Computed properties of VCoAs (F-43m)

The starting structure is a calculated one from the Open Quantum Materials Database.

How was it computed?
r2SCAN: meta-GGA DFT (our DFT code), gave the structure
PBEsol: plane-wave DFT (our DFT code), relaxed for itself
SevenNet-0: machine-learned potential, relaxed for itself
OFR2: meta-GGA DFT (VASP), at the r2SCAN geometry

Computing times, on virtual CPUs of a shared AMD EPYC server
Method | k-points | One run
r2SCAN (our DFT code) | 11×11×11 | 49 s on 1 CPU
r2SCAN (VASP) | 11×11×11 | not given
PBEsol (our DFT code) | 11×11×11 | 32 s on 1 CPU
OFR2 (VASP) | 11×11×11 | not given
r2SCAN-L (VASP) | 11×11×11 | not given
r2SCAN (our DFT code, second run) | 11×11×11 | 44 s on 1 CPU
HSE06 (VASP) | 6×6×6 | not given
SevenNet-0 | n/a | under 1 s on 1 CPU
PBEsol+DMFT (w2dynamics) | 10×10×10 | not given
One run is the wall time to compute the 3-atom cell from scratch, at fixed geometry with those k-points, plus any analysis of its bands, orbitals and charges, which differs between methods. DMFT's k-points and times are for primitive cells, which can have fewer atoms, and one run covers its bands and all the iterations of its loop.

r2SCAN tends to overstate a metal's moments. OFR2 is an orbital-free form of r2SCAN, made for metals, which takes the density's Laplacian in place of the kinetic energy density. The density of states is a broadened average over interpolated bands, and can be 20% or more from the value at the Fermi level itself. Bulk VCoAs was computed with parallel spins. At its relaxed geometry under PBEsol, one antiparallel start ends about 60 meV per magnetic atom higher, and no other order was tried. That test may not hold for r2SCAN, which finds much larger moments.

Where are the atoms?
The crystal is cubic (F-43m). Its primitive cell in fractional coordinates:
a, b, c = 3.893, 3.893, 3.893 Å; α, β, γ = 60°, 60°, 60°
V 0 0 0
Co 0.75 0.75 0.75
As 0.5 0.5 0.5

What does the calculation predict?
Property | r2SCAN | PBEsol | SevenNet-0 | OFR2
Formation energy (eV/atom) | −0.390 | −0.400 | −0.320 | n/a
Spin moment per atom (μB) | 0.33 | 0.33 | n/a | 0.33
Volume per atom (Å³) | 13.91 | 13.59 | 14.19 | n/a
Bulk modulus (GPa) | n/a | 189 | 172 | n/a
Density of states at E_F (states/eV per atom) | 0.85 | 1.02 | n/a | 0.95
Shear modulus (GPa) | n/a | 73 | 13 | n/a
Debye temperature from elasticity (K) | n/a | 436 | 188 | n/a

It has no band gap in r2SCAN, and the states at the Fermi level are mainly V d and Co d. The hybrid HSE06 in our DFT code has no result, as its electronic state failed the program's own checks. Dynamical mean-field theory (PBEsol+DMFT in w2dynamics; U = 4.9 eV and J = 0.64 eV on V d; a static U of 2 eV on As p) describes the paramagnet at 600 K. Such results depend on U and J, and some true Mott insulators stay metals. The paramagnet is a metal whose quasiparticles are damped, so its mass enhancement is rough. It has a mass enhancement of 1.6 and unscreened d moments of up to 0.8 μB.

What is known of its stability?
At 0 K, PBEsol finds no imaginary vibration at the zone centre.